Crystal record: Hg5S3Se2 (Cm)

Hg5S3Se2 was derived from Zn5S3Se2 (Cm; itself made from ZnS by substitution) by replacing Zn by Hg.

Structure relaxed by PBEsol in a DFT program. Relaxed separately: the machine-learned potential PET-OMat-S.

Computing times, on virtual CPUs of a shared Intel Xeon (Granite Rapids) server
Method | k-points | One run
PBEsol | 6×6×6 | 6.1 min on 2 CPUs
r2SCAN+rVV10 | 6×6×6 | 3.2 min on 2 CPUs
PET-OMat-S | n/a | under 1 s on 1 CPU
One run is the wall time to compute the 10-atom cell from scratch, at fixed geometry with those k-points, plus any analysis of its bands, orbitals and charges, which differs between methods.

The formation energy's elemental references include the S8 molecule.

Monoclinic, Cm (No. 8), with a = 14.027 Å, b = 4.227 Å, c = 10.354 Å, β = 119.6°
S 2a (0.4003, 0, 0.8541), 2a (0.6010, 0, 0.6468), 2a (0.9997, 0, 0.2505)
Hg 2a (0.9944, 0, 0.0012), 2a (0.1997, 0, 0.7879), 2a (0.4093, 0, 0.6147), 2a (0.5943, 0, 0.3955), 2a (0.8030, 0, 0.2015)
Se 2a (0.8014, 0, 0.4552), 2a (0.1967, 0, 0.0426)

At 0 K, PET-OMat-S finds no imaginary vibration in a supercell of 80 atoms.

Method | Formation energy (eV/atom) | Volume per atom (Å³) | Bulk modulus (GPa)
PBEsol | −0.201 | 26.69 | n/a
PET-OMat-S | −0.148 | 28.46 | 45

It has no band gap in PBEsol.

A sample of this composition has been made, with a cell that fits F-43m (Voronin et al., 2001).